Relaxed structures: HfTi7N4

One point defect at a time was put into HfTi7N4: N vacancy (site 1 of 3); Ti vacancy (site 3 of 4). The perfect cell has 24 atoms. Its lattice was held, and the atoms relaxed.

HfTi7N4 (Amm2), relaxed in r2SCAN:
{"group": "Amm2", "cell": {"a": 6.108, "b": 6.984, "c": 7.13}, "sites": [["Hf", "2a", 0, 0, 0.7935], ["N", "2a", 0, 0, 0.4904], ["N", "2b", 0.5, 0, 0.5004], ["N", "4c", 0.2553, 0, 0.0062], ["Ti", "2a", 0, 0, 0.2033], ["Ti", "2b", 0.5, 0, 0.2045], ["Ti", "2b", 0.5, 0, 0.797], ["Ti", "8f", 0.2532, 0.2019, 0.4996]]}

HfTi7N4 (Amm2), relaxed in PBEsol:
{"group": "Amm2", "cell": {"a": 6.067, "b": 6.936, "c": 7.087}, "sites": [["Hf", "2a", 0, 0, 0.7933], ["N", "2a", 0, 0, 0.4899], ["N", "2b", 0.5, 0, 0.5012], ["N", "4c", 0.2555, 0, 0.0063], ["Ti", "2a", 0, 0, 0.2028], ["Ti", "2b", 0.5, 0, 0.2052], ["Ti", "2b", 0.5, 0, 0.7977], ["Ti", "8f", 0.2532, 0.2019, 0.4993]]}

A neutral N vacancy (site 1 of 3) in HfTi7N4 (Amm2), 24-atom cell, relaxed in r2SCAN:
{"group": "Imm2", "cell": {"a": 6.984, "b": 12.216, "c": 7.13}, "sites": [["Hf", "4d", 0, 0.2517, 0.7925], ["N", "2a", 0, 0, 0.5003], ["N", "4d", 0, 0.1232, 0.0061], ["N", "4d", 0, 0.2471, 0.4907], ["N", "4d", 0, 0.379, 0.0065], ["Ti", "2a", 0, 0, 0.2013], ["Ti", "2a", 0, 0, 0.8006], ["Ti", "2b", 0, 0.5, 0.2067], ["Ti", "2b", 0, 0.5, 0.7949], ["Ti", "4d", 0, 0.2517, 0.2042], ["Ti", "8e", 0.2013, 0.1234, 0.4997], ["Ti", "8e", 0.2051, 0.3723, 0.4991]]}

A neutral N vacancy (site 1 of 3) in HfTi7N4 (Amm2), 24-atom cell, relaxed in PBEsol:
{"group": "Imm2", "cell": {"a": 6.936, "b": 12.135, "c": 7.087}, "sites": [["Hf", "4d", 0, 0.2515, 0.2078], ["N", "2a", 0, 0, 0.4988], ["N", "4d", 0, 0.1232, 0.9936], ["N", "4d", 0, 0.248, 0.5099], ["N", "4d", 0, 0.3789, 0.9932], ["Ti", "2a", 0, 0, 0.1992], ["Ti", "2a", 0, 0, 0.7975], ["Ti", "2b", 0, 0.5, 0.2039], ["Ti", "2b", 0, 0.5, 0.7934], ["Ti", "4d", 0, 0.2513, 0.7963], ["Ti", "8e", 0.2014, 0.1235, 0.5006], ["Ti", "8e", 0.2054, 0.3731, 0.5011]]}

A neutral Ti vacancy (site 3 of 4) in HfTi7N4 (Amm2), 24-atom cell, relaxed in r2SCAN:
{"group": "Imm2", "cell": {"a": 6.984, "b": 12.216, "c": 7.13}, "sites": [["Hf", "4d", 0, 0.2455, 0.7876], ["N", "2a", 0, 0, 0.5087], ["N", "2b", 0, 0.5, 0.5038], ["N", "4d", 0, 0.1223, 0.0085], ["N", "4d", 0, 0.2526, 0.4827], ["N", "4d", 0, 0.3736, 0.0042], ["Ti", "2a", 0, 0, 0.2088], ["Ti", "2a", 0, 0, 0.8023], ["Ti", "2b", 0, 0.5, 0.8125], ["Ti", "4d", 0, 0.2472, 0.1967], ["Ti", "8e", 0.1999, 0.3809, 0.4999], ["Ti", "8e", 0.2051, 0.1244, 0.4999]]}

A neutral Ti vacancy (site 3 of 4) in HfTi7N4 (Amm2), 24-atom cell, relaxed in PBEsol:
{"group": "Imm2", "cell": {"a": 6.936, "b": 12.135, "c": 7.087}, "sites": [["Hf", "4d", 0, 0.2457, 0.212], ["N", "2a", 0, 0, 0.4919], ["N", "2b", 0, 0.5, 0.4959], ["N", "4d", 0, 0.122, 0.9919], ["N", "4d", 0, 0.2519, 0.5168], ["N", "4d", 0, 0.3747, 0.9949], ["Ti", "2a", 0, 0, 0.1983], ["Ti", "2a", 0, 0, 0.791], ["Ti", "2b", 0, 0.5, 0.1882], ["Ti", "4d", 0, 0.2476, 0.803], ["Ti", "8e", 0.1998, 0.3803, 0.5006], ["Ti", "8e", 0.2053, 0.1244, 0.5001]]}
